Relaxed structures: Ge3Si

One point defect at a time was put into Ge3Si: Si vacancy; Ge-on-Si antisite; Si-on-Ge antisite (site 1 of 3). The perfect cell has 72 atoms. Its lattice was held, and the atoms relaxed.

A neutral Si vacancy in Ge3Si (R-3m), 72-atom cell, relaxed in PBE:
71
Lattice="-12.0484 0 0 -6.0242 10.4342 0 2.0081 -1.1594 -13.1072" pbc="T T T"
Si -14.065 5.802 -12.314
Si -12.056 2.319 -11.926
Si -8.037 2.322 -11.91
Si -4.011 2.315 -11.926
Si -10.044 5.803 -11.926
Si -6.025 5.805 -11.931
Si -16.072 9.271 -11.931
Si -12.042 9.272 -11.926
Si -8.029 9.273 -11.923
Ge -2.012 3.545 -11.229
Ge -12.108 6.926 -11.229
Ge -3.966 6.927 -11.227
Ge -8.034 -0.005 -11.145
Ge -4.012 -0.003 -11.133
Ge -0.002 0 -11.131
Ge -10.049 3.483 -11.132
Ge -6.021 3.482 -11.145
Ge -8.033 6.958 -11.131
Ge -2.01 3.506 -8.699
Ge -12.074 6.944 -8.699
Ge -3.995 6.944 -8.7
Ge -8.034 -0.005 -8.646
Ge -4.015 0 -8.644
Ge 0.001 -0.003 -8.64
Ge -10.042 3.479 -8.627
Ge -6.02 3.482 -8.646
Ge -8.029 6.957 -8.64
Ge -10.039 1.151 -7.778
Ge -6.027 1.161 -7.796
Ge -2.007 1.178 -7.82
Ge -12.062 4.645 -7.797
Ge -8.024 4.64 -7.778
Ge -4.01 4.646 -7.802
Ge -14.061 8.106 -7.802
Ge -10.056 8.106 -7.82
Ge -6.004 8.104 -7.81
Ge -10.039 1.145 -5.28
Ge -6.016 1.155 -5.305
Ge -2.015 1.164 -5.322
Ge -12.062 4.645 -5.292
Ge -8.019 4.643 -5.28
Ge -4.011 4.655 -5.297
Ge -14.069 8.103 -5.297
Ge -10.048 8.119 -5.322
Ge -6.001 8.102 -5.304
Ge -12.053 2.318 -4.455
Ge -4.014 2.331 -4.455
Ge -10.042 5.801 -4.455
Ge -12.058 9.267 -4.455
Ge -8.022 9.269 -4.477
Ge -8.028 2.316 -4.448
Ge -14.077 5.809 -4.368
Ge -5.995 5.811 -4.366
Ge -16.062 9.243 -4.366
Ge -12.043 2.325 -1.974
Ge -8.043 2.325 -1.969
Ge -4.014 2.319 -1.957
Ge -10.043 5.789 -1.974
Ge -12.048 9.273 -1.957
Ge -8.026 9.271 -1.972
Ge -14.187 5.872 -1.851
Ge -5.894 5.863 -1.844
Ge -16.057 9.129 -1.844
Si -8.043 -0.017 -1.178
Si -4.01 -0.003 -1.184
Si 0.016 -0.02 -1.184
Si -10.044 3.48 -1.171
Si -6.015 3.495 -1.178
Si -2.017 3.503 -1.179
Si -12.074 6.952 -1.179
Si -8.007 6.953 -1.184

A neutral Ge-on-Si antisite in Ge3Si (R-3m), 72-atom cell, relaxed in PBE:
72
Lattice="-12.0484 0 0 -6.0242 10.4342 0 2.0081 -1.1594 -13.1072" pbc="T T T"
Si -12.049 2.319 -11.926
Si -8.031 2.318 -11.927
Si -4.017 2.319 -11.925
Si -14.057 5.797 -11.879
Si -10.041 5.797 -11.926
Si -6.024 5.796 -11.923
Si -16.063 9.275 -11.923
Si -12.049 9.275 -11.925
Si -8.033 9.275 -11.925
Ge -8.032 0 -11.139
Ge -4.016 0 -11.138
Ge 0 0 -11.14
Ge -10.04 3.478 -11.146
Ge -6.024 3.477 -11.139
Ge -2.008 3.473 -11.129
Ge -12.044 6.959 -11.129
Ge -8.032 6.956 -11.14
Ge -4.021 6.959 -11.127
Ge -10.04 3.478 -8.655
Ge -8.032 0 -8.646
Ge -4.016 0 -8.644
Ge -0.001 0 -8.645
Ge -6.024 3.478 -8.646
Ge -2.008 3.473 -8.637
Ge -12.045 6.959 -8.637
Ge -8.033 6.957 -8.645
Ge -4.02 6.958 -8.636
Ge -10.041 1.163 -7.805
Ge -6.024 1.159 -7.798
Ge -2.008 1.156 -7.792
Ge -12.045 4.636 -7.803
Ge -8.035 4.636 -7.805
Ge -4.017 4.637 -7.796
Ge -14.056 8.116 -7.796
Ge -10.038 8.117 -7.792
Ge -6.027 8.117 -7.792
Ge -10.04 1.164 -5.318
Ge -6.024 1.159 -5.31
Ge -2.007 1.158 -5.305
Ge -12.044 4.635 -5.317
Ge -8.036 4.635 -5.318
Ge -4.016 4.636 -5.308
Ge -14.055 8.116 -5.308
Ge -10.038 8.116 -5.305
Ge -6.027 8.117 -5.305
Ge -12.047 2.319 -4.462
Ge -8.033 2.319 -4.464
Ge -4.016 2.318 -4.462
Ge -14.05 5.793 -4.473
Ge -10.04 5.796 -4.462
Ge -6.03 5.793 -4.472
Ge -16.064 9.282 -4.472
Ge -12.048 9.276 -4.462
Ge -8.033 9.275 -4.456
Ge -12.048 2.319 -1.967
Ge -8.032 2.319 -1.969
Ge -4.017 2.319 -1.969
Ge -14.021 5.777 -1.985
Ge -10.04 5.797 -1.967
Ge -6.059 5.776 -1.984
Ge -16.064 9.316 -1.984
Ge -12.049 9.275 -1.969
Ge -8.032 9.275 -1.964
Si -8.029 0.007 -1.182
Si -4.017 0 -1.181
Si -0.003 0.006 -1.181
Si -10.039 3.478 -1.183
Si -6.028 3.472 -1.182
Si -2.005 3.472 -1.184
Si -12.041 6.956 -1.184
Si -8.039 6.955 -1.181
Ge -4.016 6.956 -1.183

A neutral Si-on-Ge antisite (site 1 of 3) in Ge3Si (R-3m), 72-atom cell, relaxed in PBE:
72
Lattice="-12.0484 0 0 -6.0242 10.4342 0 2.0081 -1.1594 -13.1072" pbc="T T T"
Si -12.048 2.319 -11.926
Si -8.033 2.318 -11.925
Si -4.017 2.319 -11.928
Si -14.057 5.804 -11.934
Si -10.041 5.797 -11.92
Si -6.024 5.798 -11.925
Si -16.059 9.271 -11.935
Si -12.055 9.271 -11.934
Si -8.032 9.274 -11.926
Ge -8.033 -0.001 -11.138
Ge -4.02 -0.002 -11.148
Ge 0.004 -0.002 -11.147
Ge -10.04 3.476 -11.136
Ge -6.025 3.478 -11.14
Ge -2.008 3.482 -11.148
Ge -12.051 6.957 -11.135
Ge -8.031 6.957 -11.136
Ge -4.016 6.957 -11.138
Ge -4.019 -0.001 -8.652
Ge 0.003 -0.002 -8.65
Ge -2.008 3.481 -8.652
Ge -8.033 0 -8.644
Ge -10.04 3.475 -8.64
Ge -6.024 3.478 -8.646
Ge -12.052 6.958 -8.64
Ge -8.029 6.958 -8.64
Ge -4.016 6.957 -8.644
Ge -10.041 1.154 -7.79
Ge -6.024 1.159 -7.798
Ge -2.008 1.159 -7.808
Ge -12.049 4.637 -7.798
Ge -8.032 4.637 -7.797
Ge -4.016 4.638 -7.798
Ge -14.061 8.118 -7.789
Ge -10.041 8.116 -7.798
Ge -6.02 8.118 -7.79
Ge -10.041 1.151 -5.298
Ge -6.024 1.159 -5.309
Ge -2.007 1.159 -5.316
Ge -12.049 4.637 -5.31
Ge -8.032 4.637 -5.309
Ge -4.015 4.638 -5.309
Ge -14.063 8.119 -5.297
Ge -10.04 8.116 -5.31
Ge -6.017 8.12 -5.298
Ge -12.049 2.318 -4.464
Ge -8.033 2.319 -4.462
Ge -4.015 2.318 -4.464
Ge -14.055 5.797 -4.461
Ge -10.041 5.797 -4.462
Ge -6.024 5.797 -4.462
Ge -12.048 9.274 -4.461
Ge -8.032 9.275 -4.464
Ge -16.064 9.275 -4.413
Ge -12.045 2.312 -1.97
Ge -8.037 2.312 -1.969
Ge -4.015 2.318 -1.969
Ge -14.059 5.804 -1.967
Ge -10.041 5.797 -1.967
Ge -6.021 5.804 -1.969
Si -16.065 9.275 -1.967
Ge -12.056 9.274 -1.967
Ge -8.025 9.275 -1.97
Si -8.066 -0.019 -1.196
Si -4.016 0 -1.183
Si 0.033 -0.019 -1.197
Si -10.041 3.478 -1.183
Si -6.024 3.478 -1.184
Si -2.008 3.478 -1.183
Si -12.048 6.956 -1.179
Si -8.032 6.957 -1.183
Si -4.016 6.995 -1.196
